Relaxed structures: TiSe

In TiSe, one Se atom in 18 was replaced by S, Te or I. All runs used one cell of 36 atoms, in which the atoms and the lattice relaxed.

TiSe (P-6m2), relaxed in r2SCAN+D3(BJ)-ATM:
{"group": "P-6m2", "cell": {"a": 3.399, "c": 3.37}, "sites": [["Se", "1f", "2/3", "1/3", 0.5], ["Ti", "1a", 0, 0, 0]]}

S substituting for Se in TiSe (P-6m2), 1 in 18, relaxed in r2SCAN:
{"group": "R3m", "cell": {"a": 10.23, "c": 20.228}, "sites": [["S", "3a", 0, 0, 0.9723], ["Se", "3a", 0, 0, 0.1394], ["Se", "3a", 0, 0, 0.3057], ["Se", "3a", 0, 0, 0.4718], ["Se", "3a", 0, 0, 0.6387], ["Se", "3a", 0, 0, 0.8054], ["Se", "18c", 0.0009, 0.3337, 0.6389], ["Se", "18c", 0.0009, 0.3337, 0.8056], ["Ti", "9b", 0.1084, 0.2167, 0.0542], ["Ti", "9b", 0.1085, 0.2169, 0.8904], ["Ti", "9b", 0.1106, 0.5553, 0.0556], ["Ti", "9b", 0.1109, 0.5555, 0.889], ["Ti", "9b", 0.111, 0.5555, 0.222], ["Ti", "9b", 0.1111, 0.2222, 0.7222]]}

S substituting for Se in TiSe (P-6m2), 1 in 18, relaxed in PBEsol:
{"group": "R3m", "cell": {"a": 10.081, "c": 20.093}, "sites": [["S", "3a", 0, 0, 0.9723], ["Se", "3a", 0, 0, 0.1395], ["Se", "3a", 0, 0, 0.3058], ["Se", "3a", 0, 0, 0.4718], ["Se", "3a", 0, 0, 0.6386], ["Se", "3a", 0, 0, 0.8053], ["Se", "18c", 0.0009, 0.3337, 0.6389], ["Se", "18c", 0.001, 0.3337, 0.8056], ["Ti", "9b", 0.1084, 0.2168, 0.0542], ["Ti", "9b", 0.1085, 0.217, 0.8903], ["Ti", "9b", 0.1105, 0.5552, 0.0556], ["Ti", "9b", 0.1109, 0.5554, 0.8891], ["Ti", "9b", 0.111, 0.5555, 0.2219], ["Ti", "9b", 0.1111, 0.2222, 0.7222]]}

S substituting for Se in TiSe (P-6m2), 1 in 18, relaxed in r2SCAN+D3(BJ)-ATM:
{"group": "R3m", "cell": {"a": 10.174, "c": 20.166}, "sites": [["S", "3a", 0, 0, 0.9723], ["Se", "3a", 0, 0, 0.1395], ["Se", "3a", 0, 0, 0.3057], ["Se", "3a", 0, 0, 0.4718], ["Se", "3a", 0, 0, 0.6387], ["Se", "3a", 0, 0, 0.8054], ["Se", "18c", 0.0009, 0.3337, 0.6389], ["Se", "18c", 0.0009, 0.3337, 0.8056], ["Ti", "9b", 0.1084, 0.2168, 0.0542], ["Ti", "9b", 0.1085, 0.217, 0.8903], ["Ti", "9b", 0.1106, 0.5553, 0.0556], ["Ti", "9b", 0.1109, 0.5554, 0.8891], ["Ti", "9b", 0.111, 0.5555, 0.222], ["Ti", "9b", 0.1111, 0.2222, 0.7222]]}

Te substituting for Se in TiSe (P-6m2), 1 in 18, relaxed in r2SCAN:
{"group": "R3m", "cell": {"a": 10.302, "c": 20.373}, "sites": [["Se", "3a", 0, 0, 0.1384], ["Se", "3a", 0, 0, 0.3054], ["Se", "3a", 0, 0, 0.4729], ["Se", "3a", 0, 0, 0.6391], ["Se", "3a", 0, 0, 0.8054], ["Se", "18c", 0.0007, 0.3324, 0.4722], ["Se", "18c", 0.0008, 0.3351, 0.9722], ["Te", "3a", 0, 0, 0.9722], ["Ti", "9b", 0.1027, 0.5513, 0.724], ["Ti", "9b", 0.103, 0.5515, 0.5536], ["Ti", "9b", 0.1106, 0.2212, 0.3889], ["Ti", "9b", 0.1109, 0.2218, 0.222], ["Ti", "9b", 0.111, 0.222, 0.5559], ["Ti", "9b", 0.1111, 0.2222, 0.7222]]}

Te substituting for Se in TiSe (P-6m2), 1 in 18, relaxed in PBEsol:
{"group": "R3m", "cell": {"a": 10.149, "c": 20.241}, "sites": [["Se", "3a", 0, 0, 0.1382], ["Se", "3a", 0, 0, 0.3052], ["Se", "3a", 0, 0, 0.4729], ["Se", "3a", 0, 0, 0.6392], ["Se", "3a", 0, 0, 0.8056], ["Se", "18c", 0.0007, 0.3323, 0.4722], ["Se", "18c", 0.0008, 0.335, 0.9722], ["Te", "3a", 0, 0, 0.9722], ["Ti", "9b", 0.1027, 0.5514, 0.724], ["Ti", "9b", 0.1031, 0.5516, 0.5536], ["Ti", "9b", 0.1106, 0.2211, 0.3888], ["Ti", "9b", 0.1109, 0.2219, 0.2219], ["Ti", "9b", 0.111, 0.222, 0.556], ["Ti", "9b", 0.1111, 0.5555, 0.3889]]}

Te substituting for Se in TiSe (P-6m2), 1 in 18, relaxed in r2SCAN+D3(BJ)-ATM:
{"group": "R3m", "cell": {"a": 10.244, "c": 20.312}, "sites": [["Se", "3a", 0, 0, 0.1384], ["Se", "3a", 0, 0, 0.3053], ["Se", "3a", 0, 0, 0.4729], ["Se", "3a", 0, 0, 0.6392], ["Se", "3a", 0, 0, 0.8054], ["Se", "18c", 0.0007, 0.3324, 0.4722], ["Se", "18c", 0.0007, 0.3351, 0.9722], ["Te", "3a", 0, 0, 0.9722], ["Ti", "9b", 0.1028, 0.5514, 0.724], ["Ti", "9b", 0.1031, 0.5515, 0.5536], ["Ti", "9b", 0.1106, 0.2212, 0.3889], ["Ti", "9b", 0.1109, 0.2218, 0.2219], ["Ti", "9b", 0.111, 0.222, 0.556], ["Ti", "9b", 0.1111, 0.2222, 0.7223]]}

I substituting for Se in TiSe (P-6m2), 1 in 18, relaxed in r2SCAN:
{"group": "R3m", "cell": {"a": 10.311, "c": 20.36}, "sites": [["I", "3a", 0, 0, 0.972], ["Se", "3a", 0, 0, 0.1378], ["Se", "3a", 0, 0, 0.3052], ["Se", "3a", 0, 0, 0.4731], ["Se", "3a", 0, 0, 0.6394], ["Se", "3a", 0, 0, 0.8058], ["Se", "18c", 0.0008, 0.332, 0.4722], ["Se", "18c", 0.001, 0.3355, 0.9722], ["Ti", "9b", 0.1006, 0.5503, 0.7245], ["Ti", "9b", 0.1007, 0.5503, 0.5531], ["Ti", "9b", 0.1104, 0.2208, 0.3889], ["Ti", "9b", 0.1108, 0.5554, 0.3891], ["Ti", "9b", 0.1108, 0.2217, 0.2217], ["Ti", "9b", 0.111, 0.222, 0.5561]]}

I substituting for Se in TiSe (P-6m2), 1 in 18, relaxed in PBEsol:
{"group": "R3m", "cell": {"a": 10.158, "c": 20.223}, "sites": [["I", "3a", 0, 0, 0.9721], ["Se", "3a", 0, 0, 0.1377], ["Se", "3a", 0, 0, 0.3051], ["Se", "3a", 0, 0, 0.4731], ["Se", "3a", 0, 0, 0.6394], ["Se", "3a", 0, 0, 0.8058], ["Se", "18c", 0.0008, 0.332, 0.4722], ["Se", "18c", 0.001, 0.3356, 0.9722], ["Ti", "9b", 0.1013, 0.5506, 0.7243], ["Ti", "9b", 0.1015, 0.5507, 0.5533], ["Ti", "9b", 0.1104, 0.2207, 0.3889], ["Ti", "9b", 0.1107, 0.5553, 0.389], ["Ti", "9b", 0.1108, 0.2216, 0.2217], ["Ti", "9b", 0.1111, 0.2222, 0.5562]]}

I substituting for Se in TiSe (P-6m2), 1 in 18, relaxed in r2SCAN+D3(BJ)-ATM:
{"group": "R3m", "cell": {"a": 10.253, "c": 20.302}, "sites": [["I", "3a", 0, 0, 0.9721], ["Se", "3a", 0, 0, 0.1378], ["Se", "3a", 0, 0, 0.3052], ["Se", "3a", 0, 0, 0.4731], ["Se", "3a", 0, 0, 0.6394], ["Se", "3a", 0, 0, 0.8057], ["Se", "18c", 0.0008, 0.3321, 0.4722], ["Se", "18c", 0.0009, 0.3355, 0.9722], ["Ti", "9b", 0.1009, 0.5504, 0.7244], ["Ti", "9b", 0.101, 0.5505, 0.5531], ["Ti", "9b", 0.1104, 0.2208, 0.3889], ["Ti", "9b", 0.1108, 0.5554, 0.389], ["Ti", "9b", 0.1108, 0.2217, 0.2217], ["Ti", "9b", 0.111, 0.2221, 0.5561]]}
